Relaxed structures: SrPb3

In SrPb3, every Pb atom was replaced by Ga or Sn. Each began in the structure of SrPb3, and the atoms and the lattice relaxed within its symmetry.

SrPb3 (Pm-3m), unstable to distortion according to a learned potential, relaxed in PBE (GPAW):
{"group": "Pm-3m", "cell": {"a": 5.047}, "sites": [["Pb", "3c", 0, 0.5, 0.5], ["Sr", "1a", 0, 0, 0]]}

SrGa3 (Pm-3m), unstable to distortion according to a learned potential, relaxed in PBE (GPAW):
{"group": "Pm-3m", "cell": {"a": 4.533}, "sites": [["Ga", "3c", 0, 0.5, 0.5], ["Sr", "1a", 0, 0, 0]]}

SrGa3 (Pm-3m), unstable to distortion according to a learned potential, relaxed in PBEsol (VASP):
{"group": "Pm-3m", "cell": {"a": 4.429}, "sites": [["Ga", "3c", 0, 0.5, 0.5], ["Sr", "1a", 0, 0, 0]]}

SrGa3 (Pm-3m), unstable to distortion according to a learned potential, relaxed in PBE+D3(BJ) (CP2K):
{"group": "Pm-3m", "cell": {"a": 4.467}, "sites": [["Ga", "3c", 0, 0.5, 0.5], ["Sr", "1a", 0, 0, 0]]}

SrSn3 (Pm-3m), unstable to distortion according to a learned potential, relaxed in PBE (GPAW):
{"group": "Pm-3m", "cell": {"a": 4.874}, "sites": [["Sn", "3c", 0, 0.5, 0.5], ["Sr", "1a", 0, 0, 0]]}

SrSn3 (Pm-3m), unstable to distortion according to a learned potential, relaxed in PBE+D3(BJ) (CP2K):
{"group": "Pm-3m", "cell": {"a": 4.84}, "sites": [["Sn", "3c", 0, 0.5, 0.5], ["Sr", "1a", 0, 0, 0]]}

SrSn3 (Pm-3m), held on the lattice of SrPb3, relaxed in PBE (GPAW):
{"group": "Pm-3m", "cell": {"a": 5.047}, "sites": [["Sn", "3c", 0, 0.5, 0.5], ["Sr", "1a", 0, 0, 0]]}

SrSn3 (Pm-3m), held on the lattice of SrPb3, relaxed in PBEsol (VASP):
{"group": "Pm-3m", "cell": {"a": 4.939}, "sites": [["Sn", "3c", 0, 0.5, 0.5], ["Sr", "1a", 0, 0, 0]]}

SrSn3 (Pm-3m), held on the lattice of SrPb3, relaxed in PBE+D3(BJ) (CP2K):
{"group": "Pm-3m", "cell": {"a": 5.011}, "sites": [["Sn", "3c", 0, 0.5, 0.5], ["Sr", "1a", 0, 0, 0]]}
